Trigonal Au4In3Sb3 from first principles

The starting structure is a calculated one, made by putting other elements into a structure from the Materials Project or the Crystallography Open Database and relaxing it with the learned potential PET-OMat.

Our DFT code relaxed the cell in PBEsol, with our DFT code's soft PAW datasets, plane waves to 420 eV, Gaussian smearing of 0.1 eV. A copy was also relaxed with the machine-learned potential MACE-MPA-0 and r2SCAN (our DFT code).

Computing times, on virtual CPUs of a shared Intel Xeon server
Method | k-points | One run
PBEsol (our DFT code) | 8×8×3 | 96 s on 1 CPU
r2SCAN (our DFT code) | 8×8×3 | 80 s on 1 CPU
r2SCAN (VASP) | 8×8×3 | not given
HSE06 (our DFT code) | 8×8×3 | 3.1 min on 8 CPUs
MACE-MPA-0 | n/a | under 1 s on 1 CPU
One run is the wall time to compute the 10-atom cell from scratch, at fixed geometry with those k-points, plus any analysis of its bands, orbitals and charges, which differs between methods.

PBEsol: This metal's shear constants change too much with the k-mesh or smearing to give. The density of states is a broadened average over interpolated bands, and can be 20% or more from the value at the Fermi level itself.

Formation energy (eV/atom): PBEsol gives −0.123, MACE-MPA-0 gives −0.126, r2SCAN gives −0.121
Volume per atom (Å³): PBEsol gives 23.65, MACE-MPA-0 gives 25.10, r2SCAN gives 24.20
Bulk modulus (GPa): PBEsol gives 85, MACE-MPA-0 gives 66, r2SCAN gives 80
Density of states at E_F (states/eV per atom): PBEsol gives 0.39, r2SCAN gives 0.37
Highest phonon at Γ (cm⁻¹): PBEsol gives 138, MACE-MPA-0 gives 122, r2SCAN gives 134

It has no band gap in PBEsol. It has none in HSE06 either.

At 0 K, PBEsol finds no imaginary vibration at the zone centre.

The crystal is trigonal (P3m1). Its primitive cell in POSCAR format:
Au4In3Sb3
1.0
4.5561 0 0
-2.278 3.9457 0
0 0 13.1538
In Sb Au
3 3 4
Direct
0 0 0.43
0 0 0.7807
0.3333 0.6667 0.2877
0.3333 0.6667 0.9291
0.6667 0.3333 0.1199
0.6667 0.3333 0.6016
0 0 0.9992
0 0 0.2166
0.3333 0.6667 0.5011
0.3333 0.6667 0.7159